Computed properties of WVSn2S8 (C2/m)

This crystal was built from TiVSn2S8 (C2/m; itself made from SnS2 by substitution) by replacing Ti by W.

The DFT code relaxed the cell in PBEsol, with the DFT code's soft PAW datasets, plane waves to 420 eV, Gaussian smearing of 0.1 eV. A copy was also relaxed with the machine-learned potential MACE-MPA-0.

Computing times, on virtual CPUs of a shared Intel Xeon (Granite Rapids) server
Method | k-points | One run
PBEsol | 5×5×6 | 98 s on 1 CPU
r2SCAN | 5×5×6 | 74 s on 1 CPU
MACE-MPA-0 | n/a | under 1 s on 1 CPU
One run is the wall time to compute the 12-atom cell from scratch, at fixed geometry with those k-points, plus any analysis of its bands, orbitals and charges, which differs between methods.

The density of states is a broadened average over interpolated bands, and can be 20% or more from the value at the Fermi level itself. The formation energy's elemental references include the S8 molecule.

Property | Method and value
Formation energy (eV/atom) | PBEsol gives −0.539, MACE-MPA-0 gives −0.503
Volume per atom (Å³) | PBEsol gives 21.68, MACE-MPA-0 gives 21.95
Bulk modulus (GPa) | MACE-MPA-0 gives 38
Density of states within 0.4 eV of E_F (states/eV per atom) | PBEsol gives 0.47

It has no band gap in PBEsol, and the states at the Fermi level are mainly S p and V d.

At 0 K, MACE-MPA-0 finds it unstable, with imaginary vibration at the zone centre (down to 93i cm⁻¹).

The crystal is monoclinic (C2/m). Its primitive cell in extended XYZ format, in Å:
12
Lattice="6.132 -3.7911 0.3775 6.132 3.7911 0.3775 -3.7324 0 5.3665" pbc="T T T"
S 5.189 1.74 1.684
S 5.189 -1.74 1.684
S 0.601 0 4.28
S 2.245 0 1.825
S 3.342 -1.74 4.438
S 3.342 1.74 4.438
S 7.931 0 1.842
S 6.287 0 4.297
W 4.266 0 3.061
V 6.132 0 0.377
Sn 3.066 -1.896 0.189
Sn 3.066 1.896 0.189